W2Co3Ag (R-3m)

W2Co3Ag was derived from Ti2Co3Ag (R-3m; itself made from TiCo2 by substitution) by replacing Ti by W.

Method
PBE: plane-wave DFT (GPAW), gave the structure
MACE-MPA-0: machine-learned potential, relaxed for itself
revTPSS: meta-GGA DFT (VASP), at the PBE geometry

Computing times, on virtual CPUs of a shared server
Method | k-points | One run
PBE (GPAW) | 9×9×9 | 3.4 min on 8 CPUs
revTPSS (VASP) | 9×9×9 | not given
MACE-MPA-0 | n/a | under 1 s on 1 CPU
One run is the wall time to compute the 6-atom cell from scratch, at fixed geometry with those k-points, plus any analysis of its bands, orbitals and charges, which differs between methods.

A machine-learned potential finds that this structure, once disturbed, distorts and gains at least 79 meV per atom. The spins were started parallel, and another order may lie lower.

Structure
The crystal is trigonal (R-3m). Its primitive cell in JSON:
{"lattice_angstrom": [[2.3923, 1.3812, 4.076], [-2.3923, 1.3812, 4.076], [0.0, -2.7624, 4.076]], "species": ["W", "W", "Co", "Co", "Co", "Ag"], "fractional": [[0.3799, 0.3799, 0.3799], [0.6201, 0.6201, 0.6201], [0.0, 0.5, 0.0], [0.5, 0.0, 0.0], [0.0, 0.0, 0.5], [0.0, 0.0, 0.0]]}

Properties
Property | Method and value
Formation energy (eV/atom) | PBE gives 0.445, MACE-MPA-0 gives 0.447
Spin moment per atom (μB) | PBE gives 0.74, revTPSS gives 0.91
Volume per atom (Å³) | PBE gives 13.47, MACE-MPA-0 gives 13.33
Bulk modulus (GPa) | MACE-MPA-0 gives 235

It has no band gap in PBE, and the states at the Fermi level are mainly Co d and W d. OptB88-vdW in the program VASP disagrees on the spin moment per atom, giving 0.49 μB.

Stability
At 0 K, MACE-MPA-0 finds it unstable, with imaginary vibration at the zone centre (down to 78i cm⁻¹). In PBE it is unstable against its elements.